Computed properties of AlC4O2F2 (P-1)

This crystal was derived from TlC4O2F2 (P-1) by replacing Tl by Al.

VASP relaxed the cell in PBEsol, with PBE PAW potentials (C, O, F, Al), a 520 eV cutoff, Gaussian smearing of 0.1 eV.

Computing times, on virtual CPUs of a shared Intel Xeon server
Method | k-points | One run
PBEsol (VASP) | 9×5×4 | 2.5 min on 12 CPUs
r2SCAN (VASP) | 9×5×4 | 5.4 min on 12 CPUs
HSE06 (VASP) | 5×3×2 | 11 min on 16 CPUs
One run is the wall time to compute the 18-atom cell from scratch, at fixed geometry with those k-points, plus any analysis of its bands, orbitals and charges, which differs between methods.

An atom moved by 1.4 Å as the cell relaxed, so its bonds may not be those that it was built with. The cell's proportions changed by 68% as it relaxed. The formation energy's elemental references include diamond-cubic C. The density of states is a broadened average over interpolated bands, and can be 20% or more from the value at the Fermi level itself.

Triclinic, P-1 (No. 2), with a = 4.251 Å, b = 6.253 Å, c = 9.808 Å, α = 83.6°, β = 89.7°, γ = 72.0°
C 2i (0.099, 0.311, 0.595), 2i (0.109, 0.288, 0.456), 2i (0.020, 0.455, 0.209), 2i (0.011, 0.476, 0.354)
O 2i (0.132, 0.257, 0.167), 2i (0.085, 0.367, 0.878)
F 2i (0.196, 0.119, 0.682), 2i (0.216, 0.078, 0.421)
Al 2i (0.189, 0.135, 0.008)

Formation energy (eV/atom): PBEsol gives −0.913
Volume per atom (Å³): PBEsol gives 13.69
Density of states within 0.4 eV of E_F (states/eV per atom): PBEsol gives 0.14

It has no band gap in PBEsol, and the states at the Fermi level are mainly C p and O p. The machine-learned potential SevenNet-0 has no result, as it relaxes the parent to another structure.